Crystal record: NiRh2Ti3 (P-3m1)

NiRh2Ti3 was modelled from NiAl (Pm-3m) by replacing 66.7% of the Ni by Rh in an ordered pattern, then replacing Al by Ti.

VASP relaxed the cell in r2SCAN, with PBE PAW potentials (Ti_sv, Ni, Rh_pv), a 500 eV cutoff, Gaussian smearing of 0.1 eV. A copy was also relaxed with PBEsol (VASP) and the machine-learned potential PET-OMat-S.

Computing times, on virtual CPUs of a shared Intel Xeon server
Method | k-points | One run
r2SCAN (VASP) | 10×10×7 | 6.6 min on 2 CPUs
PBEsol (VASP) | 10×10×7 | 2.4 min on 1 CPU
SCAN (VASP) | 10×10×7 | 10 min on 1 CPU
PET-OMat-S | n/a | under 1 s on 1 CPU
One run is the wall time to compute the 6-atom cell from scratch, at fixed geometry with those k-points, plus any analysis of its bands, orbitals and charges, which differs between methods.

A machine-learned potential finds that this structure, once disturbed, distorts and gains at least 23 meV per atom. The properties listed below are for a state with no moment on Ni. The density of states is a broadened average over interpolated bands, and can be 20% or more from the value at the Fermi level itself.

The crystal is trigonal (P-3m1). Its primitive cell in extended XYZ format, in Å:
6
Lattice="3.0616 -3.0616 0 0 3.0616 3.0616 -3.07 -3.07 3.07" pbc="T T T"
Ti -1.538 -1.538 4.599
Ti 1.506 -1.556 1.556
Ti -1.512 -1.512 1.512
Rh -0.006 -0.006 0.006
Rh 0 -3.061 3.061
Ni -0.003 -0.003 3.064

Property | Method and value
Formation energy (eV/atom) | r2SCAN gives −0.641, PBEsol gives −0.609, PET-OMat-S gives −0.598
Volume per atom (Å³) | r2SCAN gives 14.39, PBEsol gives 14.06, PET-OMat-S gives 14.57
Density of states at E_F (states/eV per atom) | r2SCAN gives 1.11, PBEsol gives 1.21

It has no band gap in r2SCAN, and the states at the Fermi level are mainly Ti d and Rh d.

At 0 K, PET-OMat-S finds it unstable against strain.